Crystal record: MnCo2CuN (P4/mmm)

The starting structure is a calculated one from the Alexandria database (agm001613308).

How was it computed?
The geometry is from r2SCAN (our DFT code, 500 eV cutoff) under symmetry constraints. Single-point runs followed with PBEsol+SOC (VASP). Values from the hybrid HSE06 (our DFT code) and PBEsol (our DFT code) follow a separate relaxation.

Computing times, on virtual CPUs of a shared Intel Xeon server
Method | k-points | One run
r2SCAN (our DFT code) | 10×10×10 | 1.7 min on 1 CPU
PBEsol (our DFT code) | 10×10×10 | 1.7 min on 1 CPU
PBEsol+SOC (VASP) | 10×10×10 | not given
r2SCAN+rVV10 (our DFT code) | 10×10×10 | 96 s on 1 CPU
HSE06 (our DFT code) | 8×8×8 | 1.7 min on 6 CPUs
HSE06 (VASP) | 8×8×8 | not given
PBEsol+DMFT (w2dynamics) | 16×16×16 | not given
One run is the wall time to compute the 5-atom cell from scratch, at fixed geometry with those k-points, plus any analysis of its bands, orbitals and charges, which differs between methods. HSE06 (VASP) takes its exact exchange from every second k-point along each axis. DMFT's k-points and times are for primitive cells, which can have fewer atoms, and one run covers its bands and all the iterations of its loop.

r2SCAN tends to overstate a metal's moments. The formation energy's elemental references include antiferromagnetic fcc Mn. HSE06 tends to make a metal's bands too wide and its moments too large, so a GGA is often nearer to measurement. The density of states is a broadened average over interpolated bands, and can be 20% or more from the value at the Fermi level itself. The spins were started parallel, and another order may lie lower.

Where are the atoms?
The crystal is tetragonal (P4/mmm). Its primitive cell in extended XYZ format, in Å:
5
Lattice="3.7273 0 0 0 3.7273 0 0 0 3.8889" pbc="T T T"
N 0 0 1.944
Mn 0 0 0
Co 0 1.864 1.944
Co 1.864 0 1.944
Cu 1.864 1.864 0

What does the calculation predict?
Property | r2SCAN | HSE06 | PBEsol | PBEsol+SOC
Formation energy (eV/atom) | −0.117 | −0.160 | −0.105 | n/a
Spin moment per atom (μB) | 1.32 | 1.47 | 0.84 | 0.98
Volume per atom (Å³) | 10.81 | 11.43 | 10.09 | n/a
Bulk modulus (GPa) | n/a | n/a | 206 | n/a
Density of states at E_F (states/eV per atom) | 0.57 | 0.17 | 0.96 | 1.03
Shear modulus (GPa) | n/a | n/a | 94 | n/a
Debye temperature from elasticity (K) | n/a | n/a | 519 | n/a

It has no band gap in r2SCAN. It has none in HSE06 either. The machine-learned potential PET-OMat-S disagrees on the bulk modulus, giving 135 GPa. Dynamical mean-field theory (PBEsol+DMFT in w2dynamics; U = 8.1 eV and J = 0.88 eV on Co d; U = 6.8 eV and J = 0.76 eV on Mn d; a static U of 6 eV on N p) describes the paramagnet at 600 K. Such results depend on U and J, and some true Mott insulators stay metals. The paramagnet is a metal whose carriers scatter off the localised d electrons of Mn, so no mass enhancement is given. It has unscreened d moments of up to 3.3 μB.

What is known of its stability?
At 0 K, r2SCAN finds no imaginary vibration at the zone centre.